AuIn2Ga (R3m)

The starting structure is a calculated one from the Alexandria database (agm005117154).

Method
Our DFT code relaxed the cell in r2SCAN, with our DFT code's soft PAW datasets, plane waves to 500 eV, Gaussian smearing of 0.1 eV. A copy was also relaxed with the hybrid HSE06 (our DFT code).

Computing times, on virtual CPUs of a shared AMD EPYC server
Method | k-points | One run
r2SCAN (our DFT code) | 11×11×11 | 99 s on 1 CPU
r2SCAN (VASP) | 11×11×11 | not given
MS-PBEl (VASP) | 11×11×11 | not given
r2SCAN+SOC (our DFT code) | 11×11×11 | 84 s on 2 CPUs
HSE06 (our DFT code) | 9×9×9 | 64 s on 8 CPUs
One run is the wall time to compute the 4-atom cell from scratch, at fixed geometry with those k-points, plus any analysis of its bands, orbitals and charges, which differs between methods.

The plasma energy is the unscreened one, from the bands' slopes on the Fermi surface, which was sampled on a fine grid of its own, and not on the k-mesh. It is not the plasmon's energy, which is shifted by transitions between bands. Among metals that have been measured, Drude fits to optical data mostly come within 10% of such values for simple and noble metals. They are up to about 40% lower for transition metals and their compounds, and lower still for strongly correlated ones. The mean over directions is a root mean square. Spin-orbit coupling can matter with Au: in tests on metals with 5d elements, it lowered the plasma energy by 5% typically and 17% at most. The product ρλ of resistivity and mean free path follows from the Fermi surface alone, which was sampled on a fine grid of its own, and not on the k-mesh. It assumes one mean free path λ for all electrons, and gives neither ρ nor λ by itself. The smaller it is, the less resistivity a thin film's or wire's surfaces add. As a guide to real films it is rough: among metals that have been measured, fits to resistivity against thickness match it for some, and are larger for most, at times tenfold. The mean over directions is a harmonic one. Spin-orbit coupling can matter with Au: in tests on W and Pt, it raised ρλ by 10 to 25%. HSE06 tends to make a metal's bands too wide and its moments too large, so a GGA is often nearer to measurement.

Structure
The crystal is trigonal (R3m). Its primitive cell in JSON:
{"lattice_angstrom": [[-4.4915, 0.0, 0.0], [2.2457, -3.8897, 0.0], [2.2457, 1.2966, 5.3597]], "species": ["Ga", "In", "In", "Au"], "fractional": [[0.6608, 0.8304, 0.4912], [0.2031, 0.6015, 0.8046], [0.8184, 0.4092, 0.2276], [0.9973, 0.9987, 0.996]]}

Properties
Property | Method and value
Formation energy (eV/atom) | r2SCAN gives −0.097, HSE06 gives −0.080
Volume per atom (Å³) | r2SCAN gives 23.41, HSE06 gives 23.62
Drude plasma energy (mean over directions), in eV | r2SCAN gives 7.50
Resistivity times mean free path, ρλ (mean over directions), in 10⁻¹⁶ Ω m² | r2SCAN gives 11.0

It has no band gap in r2SCAN. It has none in HSE06 either.

Stability
At 0 K, PBEsol in our DFT code finds an imaginary vibration in a supercell of 256 atoms, which may only come from too few k-points.